Relaxed structures: BaNbS3

Biaxial strain was applied to BaNbS3 in the (001) plane. Positive strain is tensile. The atoms and the rest of the lattice relaxed, so that the only stress is the imposed one.

BaNbS3 (Pm-3m), unstable to distortion according to a learned potential, relaxed in AM05 (VASP):
{"group": "Pm-3m", "cell": {"a": 4.842}, "sites": [["Ba", "1a", 0, 0, 0], ["Nb", "1b", 0.5, 0.5, 0.5], ["S", "3c", 0, 0.5, 0.5]]}

BaNbS3 (Pm-3m), unstable to distortion according to a learned potential, relaxed in MS-PBEl (VASP):
{"group": "Pm-3m", "cell": {"a": 4.892}, "sites": [["Ba", "1a", 0, 0, 0], ["Nb", "1b", 0.5, 0.5, 0.5], ["S", "3c", 0, 0.5, 0.5]]}

BaNbS3 (Pm-3m), unstable to distortion according to a learned potential, relaxed in HSE06 (our DFT code):
{"group": "Pm-3m", "cell": {"a": 4.849}, "sites": [["Ba", "1a", 0, 0, 0], ["Nb", "1b", 0.5, 0.5, 0.5], ["S", "3c", 0, 0.5, 0.5]]}

BaNbS3 (Pm-3m), unstable to distortion according to a learned potential, relaxed in HSE12s (our DFT code):
{"group": "Pm-3m", "cell": {"a": 4.841}, "sites": [["Ba", "1a", 0, 0, 0], ["Nb", "1b", 0.5, 0.5, 0.5], ["S", "3c", 0, 0.5, 0.5]]}

BaNbS3 (Pm-3m), +0.5% biaxial strain in the (001) plane, relaxed in r2SCAN (our DFT code):
{"group": "P4/mmm", "cell": {"a": 4.902, "c": 4.858}, "sites": [["Ba", "1a", 0, 0, 0], ["Nb", "1d", 0.5, 0.5, 0.5], ["S", "1c", 0.5, 0.5, 0], ["S", "2e", 0, 0.5, 0.5]]}

BaNbS3 (Pm-3m), +0.5% biaxial strain in the (001) plane, relaxed in PBEsol (Quantum ESPRESSO):
{"group": "P4/mmm", "cell": {"a": 4.847, "c": 4.806}, "sites": [["Ba", "1a", 0, 0, 0], ["Nb", "1d", 0.5, 0.5, 0.5], ["S", "1c", 0.5, 0.5, 0], ["S", "2e", 0, 0.5, 0.5]]}

BaNbS3 (Pm-3m), +0.5% biaxial strain in the (001) plane, relaxed in AM05 (VASP):
{"group": "P4/mmm", "cell": {"a": 4.867, "c": 4.825}, "sites": [["Ba", "1a", 0, 0, 0], ["Nb", "1d", 0.5, 0.5, 0.5], ["S", "1c", 0.5, 0.5, 0], ["S", "2e", 0, 0.5, 0.5]]}

BaNbS3 (Pm-3m), +0.5% biaxial strain in the (001) plane, relaxed in r2SCAN+SOC (our DFT code):
{"group": "P4/mmm", "cell": {"a": 4.901, "c": 4.86}, "sites": [["Ba", "1a", 0, 0, 0], ["Nb", "1d", 0.5, 0.5, 0.5], ["S", "1c", 0.5, 0.5, 0], ["S", "2e", 0, 0.5, 0.5]]}

BaNbS3 (Pm-3m), +0.5% biaxial strain in the (001) plane, relaxed in MS-PBEl (VASP):
{"group": "P4/mmm", "cell": {"a": 4.917, "c": 4.873}, "sites": [["Ba", "1a", 0, 0, 0], ["Nb", "1d", 0.5, 0.5, 0.5], ["S", "1c", 0.5, 0.5, 0], ["S", "2e", 0, 0.5, 0.5]]}

BaNbS3 (Pm-3m), +0.5% biaxial strain in the (001) plane, relaxed in HSE06 (our DFT code):
{"group": "P4/mmm", "cell": {"a": 4.873, "c": 4.836}, "sites": [["Ba", "1a", 0, 0, 0], ["Nb", "1d", 0.5, 0.5, 0.5], ["S", "1c", 0.5, 0.5, 0], ["S", "2e", 0, 0.5, 0.5]]}

BaNbS3 (Pm-3m), +0.5% biaxial strain in the (001) plane, relaxed in HSE12s (our DFT code):
{"group": "P4/mmm", "cell": {"a": 4.865, "c": 4.828}, "sites": [["Ba", "1a", 0, 0, 0], ["Nb", "1d", 0.5, 0.5, 0.5], ["S", "1c", 0.5, 0.5, 0], ["S", "2e", 0, 0.5, 0.5]]}

BaNbS3 (Pm-3m), +1% biaxial strain in the (001) plane, relaxed in r2SCAN (our DFT code):
{"group": "P4/mmm", "cell": {"a": 4.926, "c": 4.842}, "sites": [["Ba", "1a", 0, 0, 0], ["Nb", "1d", 0.5, 0.5, 0.5], ["S", "1c", 0.5, 0.5, 0], ["S", "2e", 0, 0.5, 0.5]]}

BaNbS3 (Pm-3m), +1% biaxial strain in the (001) plane, relaxed in PBEsol (Quantum ESPRESSO):
{"group": "P4/mmm", "cell": {"a": 4.871, "c": 4.791}, "sites": [["Ba", "1a", 0, 0, 0], ["Nb", "1d", 0.5, 0.5, 0.5], ["S", "1c", 0.5, 0.5, 0], ["S", "2e", 0, 0.5, 0.5]]}

BaNbS3 (Pm-3m), +1% biaxial strain in the (001) plane, relaxed in AM05 (VASP):
{"group": "P4/mmm", "cell": {"a": 4.891, "c": 4.81}, "sites": [["Ba", "1a", 0, 0, 0], ["Nb", "1d", 0.5, 0.5, 0.5], ["S", "1c", 0.5, 0.5, 0], ["S", "2e", 0, 0.5, 0.5]]}

BaNbS3 (Pm-3m), +1% biaxial strain in the (001) plane, relaxed in r2SCAN+SOC (our DFT code):
{"group": "P4/mmm", "cell": {"a": 4.926, "c": 4.844}, "sites": [["Ba", "1a", 0, 0, 0], ["Nb", "1d", 0.5, 0.5, 0.5], ["S", "1c", 0.5, 0.5, 0], ["S", "2e", 0, 0.5, 0.5]]}

BaNbS3 (Pm-3m), +1% biaxial strain in the (001) plane, relaxed in MS-PBEl (VASP):
{"group": "P4/mmm", "cell": {"a": 4.941, "c": 4.857}, "sites": [["Ba", "1a", 0, 0, 0], ["Nb", "1d", 0.5, 0.5, 0.5], ["S", "1c", 0.5, 0.5, 0], ["S", "2e", 0, 0.5, 0.5]]}

BaNbS3 (Pm-3m), +1% biaxial strain in the (001) plane, relaxed in HSE06 (our DFT code):
{"group": "P4/mmm", "cell": {"a": 4.897, "c": 4.823}, "sites": [["Ba", "1a", 0, 0, 0], ["Nb", "1d", 0.5, 0.5, 0.5], ["S", "1c", 0.5, 0.5, 0], ["S", "2e", 0, 0.5, 0.5]]}

BaNbS3 (Pm-3m), +1% biaxial strain in the (001) plane, relaxed in HSE12s (our DFT code):
{"group": "P4/mmm", "cell": {"a": 4.89, "c": 4.815}, "sites": [["Ba", "1a", 0, 0, 0], ["Nb", "1d", 0.5, 0.5, 0.5], ["S", "1c", 0.5, 0.5, 0], ["S", "2e", 0, 0.5, 0.5]]}

BaNbS3 (Pm-3m), +1.5% biaxial strain in the (001) plane, relaxed in r2SCAN (our DFT code):
{"group": "P4/mmm", "cell": {"a": 4.95, "c": 4.828}, "sites": [["Ba", "1a", 0, 0, 0], ["Nb", "1d", 0.5, 0.5, 0.5], ["S", "1c", 0.5, 0.5, 0], ["S", "2e", 0, 0.5, 0.5]]}

BaNbS3 (Pm-3m), +1.5% biaxial strain in the (001) plane, relaxed in PBEsol (Quantum ESPRESSO):
{"group": "P4/mmm", "cell": {"a": 4.895, "c": 4.778}, "sites": [["Ba", "1a", 0, 0, 0], ["Nb", "1d", 0.5, 0.5, 0.5], ["S", "1c", 0.5, 0.5, 0], ["S", "2e", 0, 0.5, 0.5]]}

BaNbS3 (Pm-3m), +1.5% biaxial strain in the (001) plane, relaxed in AM05 (VASP):
{"group": "P4/mmm", "cell": {"a": 4.915, "c": 4.796}, "sites": [["Ba", "1a", 0, 0, 0], ["Nb", "1d", 0.5, 0.5, 0.5], ["S", "1c", 0.5, 0.5, 0], ["S", "2e", 0, 0.5, 0.5]]}

BaNbS3 (Pm-3m), +1.5% biaxial strain in the (001) plane, relaxed in r2SCAN+SOC (our DFT code):
{"group": "P4/mmm", "cell": {"a": 4.95, "c": 4.83}, "sites": [["Ba", "1a", 0, 0, 0], ["Nb", "1d", 0.5, 0.5, 0.5], ["S", "1c", 0.5, 0.5, 0], ["S", "2e", 0, 0.5, 0.5]]}

BaNbS3 (Pm-3m), +1.5% biaxial strain in the (001) plane, relaxed in MS-PBEl (VASP):
{"group": "P4/mmm", "cell": {"a": 4.966, "c": 4.843}, "sites": [["Ba", "1a", 0, 0, 0], ["Nb", "1d", 0.5, 0.5, 0.5], ["S", "1c", 0.5, 0.5, 0], ["S", "2e", 0, 0.5, 0.5]]}

BaNbS3 (Pm-3m), +1.5% biaxial strain in the (001) plane, relaxed in HSE06 (our DFT code):
{"group": "P4/mmm", "cell": {"a": 4.922, "c": 4.81}, "sites": [["Ba", "1a", 0, 0, 0], ["Nb", "1d", 0.5, 0.5, 0.5], ["S", "1c", 0.5, 0.5, 0], ["S", "2e", 0, 0.5, 0.5]]}

BaNbS3 (Pm-3m), +1.5% biaxial strain in the (001) plane, relaxed in HSE12s (our DFT code):
{"group": "P4/mmm", "cell": {"a": 4.914, "c": 4.802}, "sites": [["Ba", "1a", 0, 0, 0], ["Nb", "1d", 0.5, 0.5, 0.5], ["S", "1c", 0.5, 0.5, 0], ["S", "2e", 0, 0.5, 0.5]]}

BaNbS3 (Pm-3m), +1.5% biaxial strain in the (001) plane, other dimensions held, relaxed in r2SCAN (our DFT code):
{"group": "P4/mmm", "cell": {"a": 4.95, "c": 4.877}, "sites": [["Ba", "1a", 0, 0, 0], ["Nb", "1d", 0.5, 0.5, 0.5], ["S", "1c", 0.5, 0.5, 0], ["S", "2e", 0, 0.5, 0.5]]}

BaNbS3 (Pm-3m), +1.5% biaxial strain in the (001) plane, other dimensions held, relaxed in PBEsol (Quantum ESPRESSO):
{"group": "P4/mmm", "cell": {"a": 4.895, "c": 4.823}, "sites": [["Ba", "1a", 0, 0, 0], ["Nb", "1d", 0.5, 0.5, 0.5], ["S", "1c", 0.5, 0.5, 0], ["S", "2e", 0, 0.5, 0.5]]}

BaNbS3 (Pm-3m), +1.5% biaxial strain in the (001) plane, other dimensions held, relaxed in AM05 (VASP):
{"group": "P4/mmm", "cell": {"a": 4.915, "c": 4.842}, "sites": [["Ba", "1a", 0, 0, 0], ["Nb", "1d", 0.5, 0.5, 0.5], ["S", "1c", 0.5, 0.5, 0], ["S", "2e", 0, 0.5, 0.5]]}

BaNbS3 (Pm-3m), +1.5% biaxial strain in the (001) plane, other dimensions held, relaxed in r2SCAN+SOC (our DFT code):
{"group": "P4/mmm", "cell": {"a": 4.95, "c": 4.877}, "sites": [["Ba", "1a", 0, 0, 0], ["Nb", "1d", 0.5, 0.5, 0.5], ["S", "1c", 0.5, 0.5, 0], ["S", "2e", 0, 0.5, 0.5]]}

BaNbS3 (Pm-3m), +1.5% biaxial strain in the (001) plane, other dimensions held, relaxed in MS-PBEl (VASP):
{"group": "P4/mmm", "cell": {"a": 4.966, "c": 4.892}, "sites": [["Ba", "1a", 0, 0, 0], ["Nb", "1d", 0.5, 0.5, 0.5], ["S", "1c", 0.5, 0.5, 0], ["S", "2e", 0, 0.5, 0.5]]}

BaNbS3 (Pm-3m), +1.5% biaxial strain in the (001) plane, other dimensions held, relaxed in HSE06 (our DFT code):
{"group": "P4/mmm", "cell": {"a": 4.922, "c": 4.849}, "sites": [["Ba", "1a", 0, 0, 0], ["Nb", "1d", 0.5, 0.5, 0.5], ["S", "1c", 0.5, 0.5, 0], ["S", "2e", 0, 0.5, 0.5]]}

BaNbS3 (Pm-3m), +1.5% biaxial strain in the (001) plane, other dimensions held, relaxed in HSE12s (our DFT code):
{"group": "P4/mmm", "cell": {"a": 4.914, "c": 4.841}, "sites": [["Ba", "1a", 0, 0, 0], ["Nb", "1d", 0.5, 0.5, 0.5], ["S", "1c", 0.5, 0.5, 0], ["S", "2e", 0, 0.5, 0.5]]}
